Relaxed structures: Al5AsSb4

In Al5AsSb4, a fraction x of the Sb atoms was replaced by P. Every composition used one cell of 20 atoms with 8 of these sites, and the atoms and the lattice relaxed.

Al5AsSb4 (Cm), relaxed in PBEsol (GPAW):
{"group": "Cm", "cell": {"a": 7.412, "b": 4.299, "c": 17.643, "beta": 97.93}, "sites": [["Al", "2a", 0.0969, 0.5, 0.7907], ["Al", "2a", 0.2033, 0, 0.6095], ["Al", "2a", 0.3015, 0.5, 0.4047], ["Al", "2a", 0.4003, 0, 0.2], ["Al", "2a", 0.4987, 0.5, 0.9954], ["As", "2a", 0.2501, 0, 0.7508], ["Sb", "2a", 0.0492, 0, 0.1474], ["Sb", "2a", 0.1475, 0.5, 0.9428], ["Sb", "2a", 0.3521, 0.5, 0.5566], ["Sb", "2a", 0.4503, 0, 0.352]]}

Al5AsP4 (Cm), relaxed in PBEsol (GPAW):
{"group": "Cm", "cell": {"a": 6.751, "b": 3.91, "c": 16.068, "beta": 97.97}, "sites": [["Al", "2a", 0.0009, 0, 0.0023], ["Al", "2a", 0.1017, 0.5, 0.8048], ["Al", "2a", 0.1985, 0, 0.5952], ["Al", "2a", 0.2994, 0.5, 0.3976], ["Al", "2a", 0.4, 0, 0.2], ["As", "2a", 0.2497, 0, 0.7494], ["P", "2a", 0.0502, 0, 0.1513], ["P", "2a", 0.1512, 0.5, 0.9537], ["P", "2a", 0.3488, 0.5, 0.5467], ["P", "2a", 0.4497, 0, 0.349]]}
